Crystal record: YTiTaO6 (P-31c)

The starting structure is a calculated one from the Alexandria database (agm005074822).

How was it computed?
We optimised the atoms and lattice with plane-wave r2SCAN in VASP, keeping the symmetry. We then ran the hybrid HSE06 (VASP) on the result. For comparison we relaxed it with PBEsol (VASP).

Computing times, on virtual CPUs of a shared Intel Xeon server
Method | k-points | One run
r2SCAN (VASP) | 5×5×3 | 7.2 min on 1 CPU
PBEsol (VASP) | 5×5×3 | 4.6 min on 1 CPU
rSCAN (VASP) | 5×5×3 | 4.4 min on 2 CPUs
HSE06 (VASP) | 3×3×1 | 11 min on 2 CPUs
PBE0 (VASP) | 3×3×2 | 10 min on 16 CPUs
One run is the wall time to compute the 18-atom cell from scratch, at fixed geometry with those k-points, plus any analysis of its bands, orbitals and charges, which differs between methods. Semilocal runs correct the energies, forces and stresses of PBE0 (VASP) for a coarse k-mesh, and a single run's time leaves them out.

A static permittivity above about 25 can be sensitive to the pseudopotentials for Ta and Ti. Programs then differ by 10 to 40%, and two that agree can share an error.

Where are the atoms?
The crystal is trigonal (P-31c). Its primitive cell in extended XYZ format, in Å:
18
Lattice="5.1746 0 0 -2.5873 4.4813 0 0 0 9.6758" pbc="T T T"
O -0.919 1.621 1.348
O 3.506 2.861 8.328
O 1.643 2.875 1.348
O 0.944 1.606 8.328
O -0.724 4.467 1.348
O 3.311 0.014 8.328
O 0.724 4.467 3.49
O 1.863 0.014 6.186
O 0.919 1.621 3.49
O 1.668 2.861 6.186
O -1.643 2.875 3.49
O 4.23 1.606 6.186
Ti 0 2.988 2.419
Ti 2.587 1.494 7.257
Y 0 0 0
Y 0 0 4.838
Ta 2.587 1.494 2.419
Ta 0 2.988 7.257

What does the calculation predict?
Property | r2SCAN | HSE06 | PBEsol
Band gap (eV) | 3.85 | 5.04 | 3.37
Formation energy (eV/atom) | −3.496 | n/a | −3.271
Volume per atom (Å³) | 12.46 | n/a | 12.31
Mean static permittivity | n/a | n/a | 34.8

In r2SCAN the gap is nearly direct; the valence edge is mainly O p; the conduction edge is mainly Ti d.

What has been measured?
A sample of this composition has been made, with a cell that fits Pbcn (Surendran et al., 2002).

What is known of its stability?
At 0 K, PBEsol finds no imaginary vibration at the zone centre, though the machine-learned potential SevenNet-l3i5 finds a vibration that is very soft or unstable.